Relaxed structures: Sc4InN5

The amount of O in Sc4InN5 was varied, by putting it in place of one N atom (site 3 of 3) in cells of 30 and 10 atoms. In each cell the atoms and the lattice relaxed.

O substituting for N (site 3 of 3) in Sc4InN5 (R-3m), 6.67% O, relaxed in PBE (Quantum ESPRESSO):
{"group": "C2/m", "cell": {"a": 5.583, "b": 9.669, "c": 13.212, "beta": 98.1}, "sites": [["In", "2d", 0, 0.5, 0.5], ["In", "4h", 0, 0.1665, 0.5], ["N", "4g", 0, 0.3333, 0], ["N", "4i", 0.1013, 0.5, 0.803], ["N", "4i", 0.2024, 0, 0.6069], ["N", "8j", 0.1009, 0.1665, 0.803], ["N", "8j", 0.2023, 0.3333, 0.6069], ["O", "2a", 0, 0, 0], ["Sc", "4i", 0.099, 0, 0.2966], ["Sc", "4i", 0.1935, 0.5, 0.1004], ["Sc", "8j", 0.0994, 0.3333, 0.2982], ["Sc", "8j", 0.2035, 0.17, 0.1004]]}

O substituting for N (site 3 of 3) in Sc4InN5 (R-3m), 20% O, relaxed in PBE (Quantum ESPRESSO):
10
Lattice="0 1.6096 -2.7879 0 -3.2192 0 -13.0795 0 1.8586" pbc="T T T"
N -2.544 0 -1.859
Sc -9.19 -1.61 -0.929
N -5.136 -1.61 -0.929
Sc -1.349 -1.61 -0.929
Sc -11.731 0 0
N -7.944 0 0
Sc -3.89 0 0
O 0 0 0
N -10.535 -1.61 0.929
In -6.54 -1.61 0.929
